Relaxed structures: Sn

Films of Sn with (001) faces were cut to different thicknesses. Each has the bulk's composition, and bare surfaces. The in-plane lattice was held at the bulk's, and all atoms relaxed.

The (001) surface of Sn (Cmce), 6.5 Å film, relaxed in PBE (VASP):
8
Lattice="6.1736 0.0035 0 -2.5951 5.6017 0 0 0 18.3391" pbc="T T F"
Sn 0.74 1.16 6.703
Sn 3.748 1.478 7.666
Sn -0.237 4.022 7.666
Sn 2.905 4.551 8.589
Sn 1.116 1.748 9.75
Sn 4.148 1.223 10.673
Sn -0.636 4.277 10.673
Sn 2.53 3.962 11.636

The (001) surface of Sn (Cmce), 9.7 Å film, relaxed in PBE (VASP):
12
Lattice="6.1736 0.0035 0 -2.5951 5.6017 0 0 0 21.575" pbc="T T F"
Sn 0.817 1.28 6.743
Sn 3.787 1.745 7.718
Sn -0.01 4.169 7.718
Sn 3.02 4.73 8.518
Sn 1.054 1.65 9.846
Sn 4.124 1.312 10.788
Sn -0.545 4.293 10.788
Sn 2.525 3.955 11.729
Sn 0.559 0.875 13.057
Sn 3.589 1.436 13.857
Sn -0.208 3.86 13.857
Sn 2.761 4.325 14.832

The (001) surface of Sn (Cmce), 12.9 Å film, relaxed in PBE (VASP):
16
Lattice="6.1736 0.0035 0 -2.5951 5.6017 0 0 0 24.811" pbc="T T F"
Sn 0.769 1.205 6.808
Sn 3.807 1.571 7.677
Sn -0.177 4.115 7.677
Sn 2.904 4.548 8.565
Sn 1.106 1.732 9.835
Sn 4.213 1.13 10.749
Sn -0.748 4.297 10.749
Sn 2.441 3.823 11.721
Sn 0.652 1.021 13.089
Sn 3.636 1.498 14.062
Sn -0.171 3.929 14.062
Sn 2.895 4.534 14.976
Sn 1.114 1.745 16.246
Sn 4.208 1.315 17.134
Sn -0.578 4.37 17.134
Sn 2.558 4.007 18.003
